Relaxed structures: Cs2U2O7

One point defect at a time was put into Cs2U2O7: O vacancy (4-fold site); O vacancy (3-fold site); U vacancy. The perfect cell has 33 atoms. In each cell the atoms and the lattice relaxed.

Cs2U2O7 (C2/m), relaxed in PBEsol:
{"group": "C2/m", "cell": {"a": 14.489, "b": 4.299, "c": 7.502, "beta": 113.28}, "sites": [["Cs", "4i", 0.1038, 0.5, 0.9213], ["O", "2c", 0, 0, 0.5], ["O", "4i", 0.0888, 0, 0.2224], ["O", "4i", 0.1917, 0.5, 0.4959], ["O", "4i", 0.1989, 0, 0.762], ["U", "4i", 0.1471, 0, 0.4921]]}

A neutral O vacancy (4-fold site) in Cs2U2O7 (C2/m), 33-atom cell, spin-polarized, relaxed in PBEsol:
32
Lattice="4.2189 -2.1632 6.9208 -2.9743 4.3028 6.909 -7.1859 -6.4579 0.0005" pbc="T T T"
O -6.518 -6.446 1.445
O -3.579 -4.326 1.638
O -1.672 -0.01 3.11
U 0.617 -0.005 3.304
O -5.964 -4.318 3.381
O -4.146 -2.094 3.418
O -4.256 -6.459 3.507
U -3.644 -4.319 3.507
O -1.48 -4.245 3.482
U -3.66 -0.003 3.712
O 0.412 -0.035 5.164
O -6.515 -2.216 5.279
O -3.619 -4.286 5.38
O -3.434 -0.03 5.618
Cs -1.202 -6.512 6.328
Cs -1.341 -2.22 6.284
Cs -1.223 2.178 6.403
Cs -4.704 -6.377 7.303
Cs -4.64 2.023 7.514
Cs -4.698 -2.158 7.556
O -2.366 -4.242 8.466
O -2.29 -0.123 8.5
O -6.502 -4.345 8.582
U -2.313 -4.325 10.335
O -1.743 2.153 10.267
U -6.606 -4.297 10.45
O 0.063 -0.067 10.415
U -2.304 0 10.358
O -4.452 -4.191 10.461
O -1.63 -2.164 10.472
O -2.339 0.068 12.23
O 0.549 2.155 12.316

A neutral O vacancy (3-fold site) in Cs2U2O7 (C2/m), 33-atom cell, spin-polarized, relaxed in PBEsol:
32
Lattice="4.3066 -2.1131 6.9514 -3.0403 4.2139 6.9455 -7.354 -6.335 0.0032" pbc="T T T"
O 0.402 -0.007 1.562
O -3.591 -4.344 1.66
O -5.91 -4.334 3.414
U 0.487 0.003 3.43
U -3.633 -4.213 3.522
O -1.499 -4.056 3.475
O -4.336 -2.159 3.515
U -3.769 -0.003 3.551
O -1.621 0.017 3.575
O -6.743 -2.188 5.264
O 0.571 0.017 5.296
O -3.61 -4.335 5.384
O -3.765 0.005 5.417
Cs -1.255 -6.362 6.472
Cs -1.268 -2.112 6.455
Cs -1.326 2.131 6.459
Cs -4.748 -2.156 7.38
Cs -4.841 -6.332 7.5
Cs -4.837 2.088 7.48
O -2.392 -4.288 8.495
O -2.412 0.054 8.505
O -6.675 -4.113 8.601
O 0.643 -2.127 8.637
O -4.543 -4.371 10.385
U -2.367 -4.293 10.356
O -1.771 -2.121 10.382
O -0.033 0.036 10.441
U -2.367 0.055 10.366
O -1.613 2.21 10.385
U -6.685 -4.245 10.462
O -2.423 0.047 12.226
O 0.712 2.198 12.318

A neutral U vacancy in Cs2U2O7 (C2/m), 33-atom cell, spin-polarized, relaxed in PBEsol:
32
Lattice="4.2481 -2.1532 6.7539 -2.9529 4.3724 6.7453 -7.1452 -6.4627 -0.0648" pbc="T T T"
O -3.628 -4.466 1.634
O -0.348 0.233 1.777
O -0.151 -0.015 3.012
O -1.412 -4.017 3.303
O -4.12 -2.088 3.317
U -3.637 0.032 3.399
U -3.569 -4.324 3.496
O -5.71 -4.157 3.574
O -1.337 -0.001 3.833
O -6.512 -1.996 5.159
O -3.648 0.008 5.252
O -3.427 -4.125 5.357
Cs -1.182 2.178 6.049
Cs -1.108 -2.212 6.095
Cs -1.301 -6.548 6.214
Cs -4.812 -6.16 7.144
Cs -4.691 2.062 7.34
Cs -4.589 -2.051 7.391
O -2.255 -4.444 8.201
O -2.198 0.188 8.189
O 0.883 -2.083 8.317
O -6.559 -4.092 8.37
O -1.614 -2.131 9.921
O -4.359 -4.57 10.091
U -2.208 -4.343 10.06
O 0.107 -0.002 10.138
U -2.225 0.081 10.052
U -6.513 -4.222 10.245
O -6.317 -2.087 10.427
O -1.505 2.049 10.352
O -2.341 -0.141 11.897
O 0.763 2.062 12.176
